Relaxed structures: SbSI

In SbSI, one I atom in 8 was replaced by Se or Te. All runs used one cell of 24 atoms, in which the atoms and the lattice relaxed.

Se substituting for I in SbSI (Pnma), 1 in 8, spin-polarized, relaxed in r2SCAN+D3(BJ) (VASP):
24
Lattice="0 -8.1235 0 8.6312 0 0.0139 0.0176 4.0618 10.1778" pbc="T T T"
S 7.258 -5.077 0.426
S 7.274 -1.015 0.493
Sb 0.89 -5.077 1.232
Sb 0.999 -1.015 1.256
I 4.225 -7.12 1.753
I 4.225 -3.035 1.753
I 8.567 -3.07 3.401
I 8.567 1.04 3.401
Sb 5.324 -5.077 3.784
Sb 5.364 -1.015 3.81
S 2.991 -5.077 4.624
S 3.021 -1.015 4.63
S 5.673 -3.058 5.544
S 5.673 1.028 5.544
Sb 3.328 -3.043 6.354
Sb 3.328 1.012 6.354
I 0.124 -1.015 6.837
Se 0.172 -5.077 7.207
I 4.392 -1.015 8.423
I 4.44 3.046 8.433
Sb 7.639 -3.156 8.831
Sb 7.639 1.125 8.831
S 1.335 -3.093 9.69
S 1.335 1.062 9.69

Se substituting for I in SbSI (Pnma), 1 in 8, spin-polarized, relaxed in rev-vdW-DF2 (VASP):
24
Lattice="0 -8.13 0 8.5099 0 0.0215 0.0263 4.065 10.1204" pbc="T T T"
S 7.124 -5.081 0.457
S 7.15 -1.016 0.526
Sb 0.933 -5.081 1.194
Sb 1.045 -1.016 1.247
I 4.167 -7.127 1.73
I 4.167 -3.035 1.73
I 8.45 -3.071 3.425
I 8.45 1.038 3.425
Sb 5.323 -5.081 3.785
Sb 5.357 -1.016 3.811
S 2.925 -5.081 4.57
S 2.954 -1.016 4.578
S 5.622 -3.064 5.565
S 5.622 1.031 5.565
Sb 3.213 -3.05 6.322
Sb 3.213 1.018 6.322
I 0.131 -1.016 6.77
Se 0.167 -5.081 7.104
I 4.337 -1.016 8.407
I 4.389 3.049 8.422
Sb 7.488 -3.172 8.773
Sb 7.488 1.14 8.773
S 1.36 -3.089 9.6
S 1.36 1.057 9.6

Te substituting for I in SbSI (Pnma), 1 in 8, spin-polarized, relaxed in r2SCAN+D3(BJ) (VASP):
24
Lattice="0 -8.1747 0 8.6501 0 -0.0221 -0.0264 4.0874 10.1631" pbc="T T T"
S 7.28 -5.109 0.449
S 7.283 -1.022 0.463
Sb 0.987 -1.022 1.243
Sb 0.905 -5.109 1.272
I 4.245 -7.166 1.732
I 4.245 -3.052 1.732
I 8.583 -3.084 3.381
I 8.583 1.04 3.381
Sb 5.345 -5.109 3.759
Sb 5.364 -1.022 3.778
S 3.006 -5.109 4.583
S 3.02 -1.022 4.595
S 5.671 -3.081 5.514
S 5.671 1.038 5.514
Sb 3.321 -3.066 6.307
Sb 3.321 1.022 6.307
I 0.061 -1.022 6.872
Te 0.18 -5.109 6.988
I 4.346 -1.022 8.39
I 4.39 3.066 8.399
Sb 7.572 -3.128 8.828
Sb 7.572 1.085 8.828
S 1.267 -3.112 9.689
S 1.267 1.068 9.689

Te substituting for I in SbSI (Pnma), 1 in 8, spin-polarized, relaxed in rev-vdW-DF2 (VASP):
24
Lattice="0 -8.1775 0 8.5463 0 -0.0186 -0.0222 4.0888 10.0996" pbc="T T T"
S 7.167 -5.111 0.469
S 7.177 -1.022 0.495
Sb 0.953 -5.111 1.225
Sb 1.034 -1.022 1.236
I 4.194 -7.169 1.704
I 4.194 -3.052 1.704
I 8.484 -3.083 3.392
I 8.484 1.039 3.392
Sb 5.348 -5.111 3.75
Sb 5.359 -1.022 3.776
S 2.949 -5.111 4.526
S 2.957 -1.022 4.541
S 5.63 -3.085 5.528
S 5.63 1.041 5.528
Sb 3.216 -3.074 6.274
Sb 3.216 1.03 6.274
I 0.066 -1.022 6.797
Te 0.179 -5.111 6.899
I 4.295 -1.022 8.376
I 4.347 3.067 8.39
Sb 7.425 -3.138 8.765
Sb 7.425 1.094 8.765
S 1.283 -3.112 9.583
S 1.283 1.068 9.583
